Relaxed structures: RhPtCuAl

Hydrostatic pressure was applied to RhPtCuAl. The atoms and the lattice relaxed at each pressure.

RhPtCuAl (F-43m), unstable to distortion according to a learned potential, relaxed in PBEsol (GPAW):
{"group": "F-43m", "cell": {"a": 6.041}, "sites": [["Al", "4a", 0, 0, 0], ["Cu", "4d", 0.25, 0.25, 0.75], ["Pt", "4b", 0, 0, 0.5], ["Rh", "4c", 0.25, 0.25, 0.25]]}

RhPtCuAl (F-43m), at 3 GPa, relaxed in PBEsol (GPAW):
{"group": "F-43m", "cell": {"a": 6.013}, "sites": [["Al", "4a", 0, 0, 0], ["Cu", "4d", 0.25, 0.25, 0.75], ["Pt", "4b", 0, 0, 0.5], ["Rh", "4c", 0.25, 0.25, 0.25]]}

RhPtCuAl (F-43m), at 6 GPa, relaxed in PBEsol (GPAW):
{"group": "F-43m", "cell": {"a": 5.986}, "sites": [["Al", "4a", 0, 0, 0], ["Cu", "4d", 0.25, 0.25, 0.75], ["Pt", "4b", 0, 0, 0.5], ["Rh", "4c", 0.25, 0.25, 0.25]]}

RhPtCuAl (F-43m), at 9 GPa, relaxed in PBEsol (GPAW):
{"group": "F-43m", "cell": {"a": 5.961}, "sites": [["Al", "4a", 0, 0, 0], ["Cu", "4d", 0.25, 0.25, 0.75], ["Pt", "4b", 0, 0, 0.5], ["Rh", "4c", 0.25, 0.25, 0.25]]}
